Monoclinic SiTeI2 from first principles

This crystal was modelled from SiSeBr2 (C2/m; itself made from BiI by substitution) by replacing Br by I, then replacing Se by Te.

The geometry is from rev-vdW-DF2 (Quantum ESPRESSO, 40 Ry cutoff) under symmetry constraints.

Computing times, on virtual CPUs of a shared server
Method | k-points | One run
rev-vdW-DF2 (Quantum ESPRESSO) | 11×11×4 | 3.2 min on 16 CPUs
r2SCAN (GPAW) | 11×11×4 | not given
One run is the wall time to compute the 8-atom cell from scratch, at fixed geometry with those k-points, plus any analysis of its bands, orbitals and charges, which differs between methods.

A machine-learned potential finds that this structure, once disturbed, distorts and gains at least 103 meV per atom. The density of states is a broadened average over interpolated bands, and can be 20% or more from the value at the Fermi level itself. The orbitals' densities at the program's own Fermi level add up to more than the rev-vdW-DF2 density of states. Two such values in three are over 10% too low, and some by half. The formation energy's elemental references include the I2 molecule.

{"space_group": "C2/m (No. 12)", "abc_angstrom": [15.587, 3.582, 10.527], "angles": [90, 113.48, 90], "sites": [["Si", "4i", 0.1971, 0, 0.0103], ["Te", "4i", 0.192, 0, 0.2473], ["I", "4i", 0.441, 0, 0.1323], ["I", "4i", 0.0999, 0, 0.5641]]}

Method | Formation energy (eV/atom) | Volume per atom (Å³) | Density of states at E_F (states/eV per atom)
rev-vdW-DF2 | −0.103 | 33.69 | 0.29

It has no band gap in rev-vdW-DF2, and the states at the Fermi level are mainly I p and Te p.